PbCaZrRuO6 (F-43m)

PbCaZrRuO6 was modelled from SrCaZrTiO6 (F-43m) by replacing Sr by Pb, then replacing Ti by Hf, then replacing Hf by Ru.

Structure relaxed by PBE in the program Quantum ESPRESSO. Relaxed separately: the machine-learned potential SevenNet-l3i5 and PBEsol (VASP).

Computing times, on virtual CPUs of a shared server
Method | k-points | One run
PBE (Quantum ESPRESSO) | 7×7×7 | 2.2 min on 8 CPUs
PBEsol (VASP) | 7×7×7 | not given
r2SCAN (VASP) | 7×7×7 | not given
SevenNet-l3i5 | n/a | under 1 s on 1 CPU
One run is the wall time to compute the 10-atom cell from scratch, at fixed geometry with those k-points, plus any analysis of its bands, orbitals and charges, which differs between methods.

A machine-learned potential finds that this structure, once disturbed, distorts and gains at least 45 meV per atom. The density of states is a broadened average over interpolated bands, and can be 20% or more from the value at the Fermi level itself. PBE often misses the gap of magnetic compounds like this one. The spins were started parallel, and another order may lie lower.

The crystal is cubic (F-43m). Its primitive cell in fractional coordinates:
a, b, c = 5.72, 5.72, 5.72 Å; α, β, γ = 60°, 60°, 60°
O 0.756 0.244 0.244
O 0.244 0.756 0.756
O 0.244 0.756 0.244
O 0.756 0.244 0.756
O 0.244 0.244 0.756
O 0.756 0.756 0.244
Ca 0.25 0.25 0.25
Ru 0 0 0
Pb 0.75 0.75 0.75
Zr 0.5 0.5 0.5

At 0 K, SevenNet-l3i5 finds it unstable, with imaginary vibration at the zone centre (down to 177i cm⁻¹).

Property | Method and value
Formation energy (eV/atom) | PBE gives −2.050, SevenNet-l3i5 gives −2.025, PBEsol gives −2.183
Spin moment per atom (μB) | PBE gives 0.20, PBEsol gives 0.20
Volume per atom (Å³) | PBE gives 13.24, SevenNet-l3i5 gives 13.44, PBEsol gives 12.82
Density of states at E_F (states/eV per atom) | PBE gives 0.26, PBEsol gives 0.28

It has no band gap in PBE, and the states at the Fermi level are mainly Ru d and O p.